Relaxed structures: Sn2AsTe

In Sn2AsTe, one Te atom in 9 (site 2 of 2) was replaced by P, Cl or Se. All runs used one cell of 36 atoms, in which the atoms and the lattice relaxed.

Sn2AsTe (P-3m1), relaxed in PBEsol:
{"group": "P-3m1", "cell": {"a": 4.17, "c": 21.426}, "sites": [["As", "1a", 0, 0, 0], ["As", "2d", "1/3", "2/3", 0.1547], ["Sn", "2c", 0, 0, 0.2227], ["Sn", "2d", "1/3", "2/3", 0.4077], ["Sn", "2d", "1/3", "2/3", 0.9257], ["Te", "1b", 0, 0, 0.5], ["Te", "2d", "1/3", "2/3", 0.6803]]}

Sn2AsTe (P-3m1), relaxed in HSE03:
{"group": "P-3m1", "cell": {"a": 4.204, "c": 21.589}, "sites": [["As", "1a", 0, 0, 0], ["As", "2d", "1/3", "2/3", 0.8435], ["Sn", "2c", 0, 0, 0.2225], ["Sn", "2d", "1/3", "2/3", 0.074], ["Sn", "2d", "1/3", "2/3", 0.5922], ["Te", "1b", 0, 0, 0.5], ["Te", "2d", "1/3", "2/3", 0.3212]]}

Sn2AsTe (P-3m1), relaxed in HSE06:
{"group": "P-3m1", "cell": {"a": 4.197, "c": 21.571}, "sites": [["As", "1a", 0, 0, 0], ["As", "2d", "1/3", "2/3", 0.1566], ["Sn", "2c", 0, 0, 0.2224], ["Sn", "2d", "1/3", "2/3", 0.4078], ["Sn", "2d", "1/3", "2/3", 0.9261], ["Te", "1b", 0, 0, 0.5], ["Te", "2d", "1/3", "2/3", 0.6788]]}

P substituting for Te (site 2 of 2) in Sn2AsTe (P-3m1), 1 in 9, relaxed in r2SCAN:
{"group": "P31m", "cell": {"a": 7.261, "c": 21.42}, "sites": [["As", "1a", 0, 0, 0.8443], ["As", "2b", "1/3", "2/3", 0.8445], ["As", "3c", 0, 0.3397, 0.1591], ["As", "3c", 0, 0.667, 0.0011], ["P", "1a", 0, 0, 0.3255], ["Sn", "1a", 0, 0, 0.0762], ["Sn", "1a", 0, 0, 0.5852], ["Sn", "2b", "1/3", "2/3", 0.076], ["Sn", "2b", "1/3", "2/3", 0.5894], ["Sn", "3c", 0, 0.3002, 0.3997], ["Sn", "3c", 0, 0.3328, 0.9256], ["Sn", "3c", 0, 0.6659, 0.775], ["Sn", "3c", 0, 0.6791, 0.227], ["Te", "2b", "1/3", "2/3", 0.3238], ["Te", "3c", 0, 0.3327, 0.6794], ["Te", "3c", 0, 0.6623, 0.5003]]}

P substituting for Te (site 2 of 2) in Sn2AsTe (P-3m1), 1 in 9, relaxed in PBEsol:
{"group": "P31m", "cell": {"a": 7.197, "c": 21.126}, "sites": [["As", "1a", 0, 0, 0.8458], ["As", "2b", "1/3", "2/3", 0.8464], ["As", "3c", 0, 0.342, 0.158], ["As", "3c", 0, 0.6665, 0.0021], ["P", "1a", 0, 0, 0.3183], ["Sn", "1a", 0, 0, 0.0799], ["Sn", "1a", 0, 0, 0.5841], ["Sn", "2b", "1/3", "2/3", 0.0779], ["Sn", "2b", "1/3", "2/3", 0.5897], ["Sn", "3c", 0, 0.3006, 0.3997], ["Sn", "3c", 0, 0.3327, 0.9267], ["Sn", "3c", 0, 0.6654, 0.7756], ["Sn", "3c", 0, 0.6871, 0.2296], ["Te", "2b", "1/3", "2/3", 0.3207], ["Te", "3c", 0, 0.3315, 0.6792], ["Te", "3c", 0, 0.6576, 0.4964]]}

P substituting for Te (site 2 of 2) in Sn2AsTe (P-3m1), 1 in 9, relaxed in HSE03:
{"group": "P31m", "cell": {"a": 7.239, "c": 21.388}, "sites": [["As", "1a", 0, 0, 0.8443], ["As", "2b", "1/3", "2/3", 0.8445], ["As", "3c", 0, 0.3403, 0.1591], ["As", "3c", 0, 0.6669, 0.0009], ["P", "1a", 0, 0, 0.3242], ["Sn", "1a", 0, 0, 0.0768], ["Sn", "1a", 0, 0, 0.5849], ["Sn", "2b", "1/3", "2/3", 0.076], ["Sn", "2b", "1/3", "2/3", 0.5893], ["Sn", "3c", 0, 0.2998, 0.3995], ["Sn", "3c", 0, 0.3329, 0.9255], ["Sn", "3c", 0, 0.6658, 0.7748], ["Sn", "3c", 0, 0.6804, 0.2273], ["Te", "2b", "1/3", "2/3", 0.3235], ["Te", "3c", 0, 0.3325, 0.6803], ["Te", "3c", 0, 0.6614, 0.5002]]}

P substituting for Te (site 2 of 2) in Sn2AsTe (P-3m1), 1 in 9, relaxed in HSE06:
{"group": "P31m", "cell": {"a": 7.224, "c": 21.393}, "sites": [["As", "1a", 0, 0, 0.8442], ["As", "2b", "1/3", "2/3", 0.8445], ["As", "3c", 0, 0.3399, 0.1589], ["As", "3c", 0, 0.6668, 0.0006], ["P", "1a", 0, 0, 0.3245], ["Sn", "1a", 0, 0, 0.0763], ["Sn", "1a", 0, 0, 0.585], ["Sn", "2b", "1/3", "2/3", 0.0756], ["Sn", "2b", "1/3", "2/3", 0.5894], ["Sn", "3c", 0, 0.3, 0.3994], ["Sn", "3c", 0, 0.3329, 0.9253], ["Sn", "3c", 0, 0.6658, 0.7748], ["Sn", "3c", 0, 0.6801, 0.2268], ["Te", "2b", "1/3", "2/3", 0.3236], ["Te", "3c", 0, 0.3326, 0.6812], ["Te", "3c", 0, 0.6614, 0.5011]]}

Cl substituting for Te (site 2 of 2) in Sn2AsTe (P-3m1), 1 in 9, relaxed in r2SCAN:
{"group": "P31m", "cell": {"a": 7.29, "c": 21.859}, "sites": [["As", "1a", 0, 0, 0.845], ["As", "2b", "1/3", "2/3", 0.8449], ["As", "3c", 0, 0.3326, 0.1566], ["As", "3c", 0, 0.6672, 0.002], ["Cl", "1a", 0, 0, 0.3209], ["Sn", "1a", 0, 0, 0.0745], ["Sn", "1a", 0, 0, 0.5959], ["Sn", "2b", "1/3", "2/3", 0.0766], ["Sn", "2b", "1/3", "2/3", 0.5929], ["Sn", "3c", 0, 0.3326, 0.9302], ["Sn", "3c", 0, 0.3361, 0.4085], ["Sn", "3c", 0, 0.6568, 0.2223], ["Sn", "3c", 0, 0.6659, 0.7821], ["Te", "2b", "1/3", "2/3", 0.3159], ["Te", "3c", 0, 0.334, 0.6743], ["Te", "3c", 0, 0.6628, 0.4917]]}

Cl substituting for Te (site 2 of 2) in Sn2AsTe (P-3m1), 1 in 9, relaxed in PBEsol:
{"group": "P31m", "cell": {"a": 7.215, "c": 21.503}, "sites": [["As", "1a", 0, 0, 0.8451], ["As", "2b", "1/3", "2/3", 0.8452], ["As", "3c", 0, 0.3334, 0.1553], ["As", "3c", 0, 0.6668, 0.0006], ["Cl", "1a", 0, 0, 0.3219], ["Sn", "1a", 0, 0, 0.0737], ["Sn", "1a", 0, 0, 0.5939], ["Sn", "2b", "1/3", "2/3", 0.0751], ["Sn", "2b", "1/3", "2/3", 0.5927], ["Sn", "3c", 0, 0.333, 0.4085], ["Sn", "3c", 0, 0.3331, 0.9269], ["Sn", "3c", 0, 0.6601, 0.2225], ["Sn", "3c", 0, 0.6656, 0.7786], ["Te", "2b", "1/3", "2/3", 0.3185], ["Te", "3c", 0, 0.3326, 0.6784], ["Te", "3c", 0, 0.6603, 0.4966]]}

Cl substituting for Te (site 2 of 2) in Sn2AsTe (P-3m1), 1 in 9, relaxed in HSE03:
{"group": "P31m", "cell": {"a": 7.277, "c": 21.799}, "sites": [["As", "1a", 0, 0, 0.8448], ["As", "2b", "1/3", "2/3", 0.8447], ["As", "3c", 0, 0.3316, 0.1568], ["As", "3c", 0, 0.667, 0.0021], ["Cl", "1a", 0, 0, 0.3214], ["Sn", "1a", 0, 0, 0.074], ["Sn", "1a", 0, 0, 0.5958], ["Sn", "2b", "1/3", "2/3", 0.0762], ["Sn", "2b", "1/3", "2/3", 0.5931], ["Sn", "3c", 0, 0.3325, 0.9296], ["Sn", "3c", 0, 0.3358, 0.4087], ["Sn", "3c", 0, 0.6562, 0.2222], ["Sn", "3c", 0, 0.6659, 0.7815], ["Te", "2b", "1/3", "2/3", 0.3157], ["Te", "3c", 0, 0.3337, 0.6751], ["Te", "3c", 0, 0.6625, 0.4924]]}

Cl substituting for Te (site 2 of 2) in Sn2AsTe (P-3m1), 1 in 9, relaxed in HSE06:
{"group": "P31m", "cell": {"a": 7.265, "c": 21.817}, "sites": [["As", "1a", 0, 0, 0.8456], ["As", "2b", "1/3", "2/3", 0.8454], ["As", "3c", 0, 0.3311, 0.1569], ["As", "3c", 0, 0.6673, 0.0028], ["Cl", "1a", 0, 0, 0.3189], ["Sn", "1a", 0, 0, 0.0741], ["Sn", "1a", 0, 0, 0.5964], ["Sn", "2b", "1/3", "2/3", 0.0763], ["Sn", "2b", "1/3", "2/3", 0.5935], ["Sn", "3c", 0, 0.3323, 0.93], ["Sn", "3c", 0, 0.3355, 0.4085], ["Sn", "3c", 0, 0.6558, 0.222], ["Sn", "3c", 0, 0.6659, 0.7823], ["Te", "2b", "1/3", "2/3", 0.3143], ["Te", "3c", 0, 0.3337, 0.6749], ["Te", "3c", 0, 0.6626, 0.4913]]}

Se substituting for Te (site 2 of 2) in Sn2AsTe (P-3m1), 1 in 9, relaxed in r2SCAN:
{"group": "P31m", "cell": {"a": 7.281, "c": 21.593}, "sites": [["As", "1a", 0, 0, 0.8439], ["As", "2b", "1/3", "2/3", 0.8436], ["As", "3c", 0, 0.335, 0.1575], ["As", "3c", 0, 0.667, 0.9998], ["Se", "1a", 0, 0, 0.3307], ["Sn", "1a", 0, 0, 0.0723], ["Sn", "1a", 0, 0, 0.5895], ["Sn", "2b", "1/3", "2/3", 0.0732], ["Sn", "2b", "1/3", "2/3", 0.5913], ["Sn", "3c", 0, 0.3193, 0.4054], ["Sn", "3c", 0, 0.3329, 0.9246], ["Sn", "3c", 0, 0.665, 0.2225], ["Sn", "3c", 0, 0.6664, 0.7759], ["Te", "2b", "1/3", "2/3", 0.3231], ["Te", "3c", 0, 0.3329, 0.6795], ["Te", "3c", 0, 0.6638, 0.5018]]}

Se substituting for Te (site 2 of 2) in Sn2AsTe (P-3m1), 1 in 9, relaxed in PBEsol:
{"group": "P31m", "cell": {"a": 7.206, "c": 21.334}, "sites": [["As", "1a", 0, 0, 0.8452], ["As", "2b", "1/3", "2/3", 0.8455], ["As", "3c", 0, 0.337, 0.1564], ["As", "3c", 0, 0.667, 0.0008], ["Se", "1a", 0, 0, 0.3217], ["Sn", "1a", 0, 0, 0.076], ["Sn", "1a", 0, 0, 0.5888], ["Sn", "2b", "1/3", "2/3", 0.0757], ["Sn", "2b", "1/3", "2/3", 0.5914], ["Sn", "3c", 0, 0.3181, 0.4047], ["Sn", "3c", 0, 0.3331, 0.926], ["Sn", "3c", 0, 0.666, 0.7767], ["Sn", "3c", 0, 0.6713, 0.225], ["Te", "2b", "1/3", "2/3", 0.3202], ["Te", "3c", 0, 0.3319, 0.6796], ["Te", "3c", 0, 0.6604, 0.4984]]}

Se substituting for Te (site 2 of 2) in Sn2AsTe (P-3m1), 1 in 9, relaxed in HSE03:
{"group": "P31m", "cell": {"a": 7.263, "c": 21.548}, "sites": [["As", "1a", 0, 0, 0.8438], ["As", "2b", "1/3", "2/3", 0.8437], ["As", "3c", 0, 0.3351, 0.1577], ["As", "3c", 0, 0.6669, 0.9999], ["Se", "1a", 0, 0, 0.3285], ["Sn", "1a", 0, 0, 0.0729], ["Sn", "1a", 0, 0, 0.5891], ["Sn", "2b", "1/3", "2/3", 0.0736], ["Sn", "2b", "1/3", "2/3", 0.5913], ["Sn", "3c", 0, 0.3184, 0.405], ["Sn", "3c", 0, 0.333, 0.9247], ["Sn", "3c", 0, 0.666, 0.223], ["Sn", "3c", 0, 0.6663, 0.7759], ["Te", "2b", "1/3", "2/3", 0.3225], ["Te", "3c", 0, 0.3327, 0.6801], ["Te", "3c", 0, 0.663, 0.5015]]}

Se substituting for Te (site 2 of 2) in Sn2AsTe (P-3m1), 1 in 9, relaxed in HSE06:
{"group": "P31m", "cell": {"a": 7.25, "c": 21.546}, "sites": [["As", "1a", 0, 0, 0.8438], ["As", "2b", "1/3", "2/3", 0.8436], ["As", "3c", 0, 0.3349, 0.1576], ["As", "3c", 0, 0.6669, 0.9997], ["Se", "1a", 0, 0, 0.3289], ["Sn", "1a", 0, 0, 0.0724], ["Sn", "1a", 0, 0, 0.5893], ["Sn", "2b", "1/3", "2/3", 0.073], ["Sn", "2b", "1/3", "2/3", 0.5914], ["Sn", "3c", 0, 0.3187, 0.405], ["Sn", "3c", 0, 0.333, 0.9243], ["Sn", "3c", 0, 0.6661, 0.2225], ["Sn", "3c", 0, 0.6663, 0.7758], ["Te", "2b", "1/3", "2/3", 0.3228], ["Te", "3c", 0, 0.3329, 0.6808], ["Te", "3c", 0, 0.6631, 0.5023]]}
